Tetragonal LiScNi2O4 from first principles

The starting structure is that of LiPd2BiO4 (P4/nmm), with Pd replaced by Ni, and Bi replaced by Sc.

VASP relaxed the atoms and the lattice in PBE+U, with PBE PAW potentials (Li_sv, O, Sc_sv, Ni_pv), a 520 eV cutoff, Gaussian smearing of 0.05 eV, U = 6.2 eV on Ni d and 3×3×7 k-points along the computed cell's own vectors. r2SCAN was run once at that geometry, with no U, from the same starting spins. The spins are collinear and spin–orbit coupling is left out, so no moment has an orbital part. An atom's moment is the part within a sphere round it, so the atoms' moments needn't add up to the cell's. In a test, such moments on V to Ni lay typically 0.2 to 0.4 μB from measured ordered moments. In a test, a search of spin orders like the one below ended with antiparallel spins for three in four known antiferromagnets, and with parallel ones for seven in eight ferromagnets.

Computing times, on virtual CPUs of a shared server
Method | k-points | Work | Runs | Total CPU time
PBE+U (VASP) | 3×3×7 | 1 cell of 16 atoms, relaxed | 12 | 8.9 h
r2SCAN (VASP) | 3×3×7 | 1 cell of 16 atoms, fixed geometry | 1 | 97 min
A total includes any relaxation, mostly from another method's geometry, and further runs for band edges, spin states, other properties or references, whose cells and meshes can differ.

A machine-learned potential finds that the relaxed structure, once disturbed, distorts and gains about 309 meV per atom or more. The atoms moved far, or the cell changed much in shape, as it relaxed. So its bonds may not be those of the starting structure. The PBE+U formation energy is against the pure elements, each relaxed by the same method but with no U on Ni. It includes the fitted corrections of Wang et al. (2021) that the Materials Project uses: −0.687 eV for each O and −2.541 eV for each Ni. In a test on known compounds, such values lay typically 0.05 eV per atom from measured enthalpies, and over 0.18 in one case of ten. It doesn't show whether the crystal is stable against other compounds.

The crystal is tetragonal (P4/nmm). Its 16-atom cell in POSCAR format:
LiScNi2O4
1.0
7.4463 0 0
0 7.4463 0
0 0 3.128
Li O Sc Ni
2 8 2 4
Direct
0 0 0.5
0.5 0.5 0.5
0.2543 0 0.7895
0 0.7457 0.2105
0.7457 0 0.7895
0.2457 0.5 0.2105
0 0.2543 0.2105
0.5 0.2457 0.7895
0.7543 0.5 0.2105
0.5 0.7543 0.7895
0 0.5 0.5243
0.5 0 0.4757
0.25 0.25 0
0.25 0.75 0
0.75 0.75 0
0.75 0.25 0

Spin moments in μB, in the same order of atoms:
PBE+U: 0.00 0.00 0.00 0.00 0.00 0.00 0.00 0.00 0.00 0.00 0.00 0.00 1.72 −1.72 1.72 −1.72
r2SCAN: 0.00 0.00 0.00 0.00 0.00 0.00 0.00 0.00 0.00 0.00 0.00 0.00 −0.02 0.02 −0.02 0.02

Net spin moment of the 16-atom cell: PBE+U gives 0.00 μB, r2SCAN gives 0.00 μB
Formation energy: PBE+U gives −1.908 eV/atom
Volume: PBE+U gives 10.84 Å³ per atom

In PBE+U the state given has antiparallel spins that cancel, and a gap at the computed k-points. Its spins started with sizes of 3 μB on Ni. The crystal was first relaxed from a start with parallel spins, and two other patterns of signs were then tried at that geometry. The lower lay 52 meV per atom of Ni below the first state, so it was relaxed in its turn and is the one given. The first had parallel spins, with a net moment of 8.00 μB for this cell. An order that wasn't tried may lie lower. The relaxation kept the symmetry of the atoms and their starting spins. Any distortions of under 0.02 Å were then averaged out. r2SCAN reached another spin state than PBE+U did.